Relaxed structures: ZrSiO4

The amount of Sb in strained ZrSiO4 was varied, by putting it in place of one Zr atom in cells of 48 and 24 atoms. In each cell the atoms and the lattice normal to the strained plane relaxed.

ZrSiO4 (Imm2), under -1.5% of biaxial strain in the (110) plane (on the ordered crystal's own axes), relaxed in PBEsol:
{"group": "Imm2", "cell": {"a": 5.742, "b": 5.946, "c": 8.12}, "sites": [["O", "4c", 0.2296, 0, 0.6141], ["O", "4d", 0, 0.2255, 0.3848], ["Si", "2a", 0, 0, 0.4976], ["Zr", "2b", 0, 0.5, 0.2547]]}

Sb substituting for Zr in ZrSiO4 (Imm2), under -1.5% of biaxial strain in the (110) plane (on the ordered crystal's own axes), 12.5% Sb, spin-polarized, relaxed in PBEsol:
{"group": "Imm2", "cell": {"a": 11.483, "b": 11.794, "c": 16.24}, "sites": [["O", "4c", 0.1236, 0.5, 0.5455], ["O", "4c", 0.1347, 0.5, 0.059], ["O", "4c", 0.1362, 0, 0.5645], ["O", "4c", 0.1425, 0, 0.0626], ["O", "4d", 0, 0.1278, 0.7093], ["O", "4d", 0, 0.1358, 0.1949], ["O", "4d", 0, 0.3349, 0.6608], ["O", "4d", 0, 0.3624, 0.1955], ["O", "8e", 0.1147, 0.2755, 0.8018], ["O", "8e", 0.1153, 0.2489, 0.3099], ["O", "8e", 0.2408, 0.1133, 0.9405], ["O", "8e", 0.2462, 0.1135, 0.4467], ["Sb", "2b", 0, 0.5, 0.6262], ["Si", "4c", 0.2479, 0, 0.5035], ["Si", "4c", 0.2491, 0.5, 0.4978], ["Si", "4d", 0, 0.2489, 0.2521], ["Si", "4d", 0, 0.2566, 0.7444], ["Zr", "2a", 0, 0, 0.1275], ["Zr", "2a", 0, 0, 0.6347], ["Zr", "2b", 0, 0.5, 0.1298], ["Zr", "8e", 0.2459, 0.2537, 0.8765]]}

Sb substituting for Zr in ZrSiO4 (Imm2), under -1.5% of biaxial strain in the (110) plane (on the ordered crystal's own axes), 25% Sb, spin-polarized, relaxed in PBEsol:
{"group": "Fmm2", "cell": {"a": 11.483, "b": 11.748, "c": 16.24}, "sites": [["O", "8c", 0, 0.124, 0.2048], ["O", "8c", 0, 0.1675, 0.6657], ["O", "8d", 0.1242, 0, 0.5608], ["O", "8d", 0.142, 0, 0.0595], ["O", "16e", 0.1148, 0.234, 0.8047], ["O", "16e", 0.239, 0.1137, 0.4449], ["Sb", "4a", 0, 0, 0.6398], ["Si", "8c", 0, 0.2494, 0.2469], ["Si", "8d", 0.2402, 0, 0.5031], ["Zr", "4a", 0, 0, 0.1265], ["Zr", "8b", 0.25, 0.25, 0.3767]]}
